Monoclinic V3CrSi3 from first principles

The starting structure is that of V4As3 (C2/m), with the V on one of its sites replaced by Cr, and As replaced by Si.

VASP relaxed the atoms and the lattice in PBE, with PBE PAW potentials (Si, V_pv, Cr_pv), a 520 eV cutoff, Gaussian smearing of 0.1 eV and 9×9×3 k-points along the computed cell's own vectors. The spins are collinear and spin–orbit coupling is left out, so no moment has an orbital part. An atom's moment is the part within a sphere round it, so the atoms' moments needn't add up to the cell's.

Computing times, on virtual CPUs of a shared Intel Xeon server
Method | k-points | Work | Runs | Total CPU time
PBE (VASP) | 9×9×3 | 1 cell of 14 atoms, relaxed | 8 | 9 h
A total includes any relaxation, mostly from another method's geometry, and further runs for band edges, spin states, other properties or references, whose cells and meshes can differ.

The PBE formation energy is against the pure elements, each relaxed by the same method, and has no fitted corrections. In a test on known compounds, such values lay typically 0.05 eV per atom from measured enthalpies, and over 0.18 in one case of ten. It doesn't show whether the crystal is stable against other compounds.

The crystal is monoclinic, C2/m (No. 12), with a = 14.507 Å, b = 3.044 Å, c = 8.504 Å, β = 96.2°. These and the sites are of the conventional cell, and the computed one has 14 atoms.

Element | Site | Position | Spin moment in PBE (μB)
Si | 4i | 0.1652, 0, 0.6742 | 0.00
Si | 4i | 0.3684, 0, 0.0117 | 0.00
Si | 4i | 0.0834, 0, 0.2573 | 0.00
V | 4i | 0.2338, 0, 0.1611 | 0.00
V | 4i | 0.3231, 0, 0.5540 | 0.00
V | 2a | 0, 0, 0 | 0.00
V | 2c | 0, 0, 1/2 | 0.00
Cr | 4i | 0.4554, 0, 0.2716 | 0.00

Property | Method and value
Net spin moment of the 14-atom cell | PBE gives 0.00 μB
Formation energy | PBE gives −0.323 eV/atom
Volume | PBE gives 13.34 Å³ per atom

In PBE the state given has no atom with a moment of 0.1 μB or more, and no gap or one of under 0.1 eV. Its spins started with sizes of 2.5 μB on V and 3 μB on Cr. The crystal was first relaxed from a start with parallel spins, and two other patterns of signs were then tried at that geometry. Both ended with much the same moments as the first. An order that wasn't tried may lie lower. The relaxation kept the symmetry of the atoms and their starting spins. Any distortions of under 0.02 Å were then averaged out.